Relaxed structures: AlN

In AlN at 3 GPa, every Al atom was replaced by Ga or In. Each began in the structure of AlN, and the atoms and the lattice relaxed at 3 GPa within its symmetry.

AlN (F-43m), at 3 GPa, relaxed in PBE (VASP):
{"group": "F-43m", "cell": {"a": 4.379}, "sites": [["Al", "4a", 0, 0, 0], ["N", "4d", 0.25, 0.25, 0.75]]}

GaN (F-43m), at 3 GPa, relaxed in PBE (VASP):
{"group": "F-43m", "cell": {"a": 4.524}, "sites": [["Ga", "4a", 0, 0, 0], ["N", "4d", 0.25, 0.25, 0.75]]}

GaN (F-43m), at 3 GPa, relaxed in PBEsol (GPAW):
{"group": "F-43m", "cell": {"a": 4.538}, "sites": [["Ga", "4a", 0, 0, 0], ["N", "4d", 0.25, 0.25, 0.75]]}

GaN (F-43m), at 3 GPa, relaxed in LDA (CP2K):
{"group": "F-43m", "cell": {"a": 4.456}, "sites": [["Ga", "4a", 0, 0, 0], ["N", "4d", 0.25, 0.25, 0.75]]}

InN (F-43m), at 3 GPa, relaxed in PBE (VASP):
{"group": "F-43m", "cell": {"a": 5.012}, "sites": [["In", "4a", 0, 0, 0], ["N", "4d", 0.25, 0.25, 0.75]]}

InN (F-43m), at 3 GPa, relaxed in PBEsol (GPAW):
{"group": "F-43m", "cell": {"a": 4.947}, "sites": [["In", "4a", 0, 0, 0], ["N", "4d", 0.25, 0.25, 0.75]]}

InN (F-43m), at 3 GPa, relaxed in LDA (CP2K):
{"group": "F-43m", "cell": {"a": 4.931}, "sites": [["In", "4a", 0, 0, 0], ["N", "4d", 0.25, 0.25, 0.75]]}
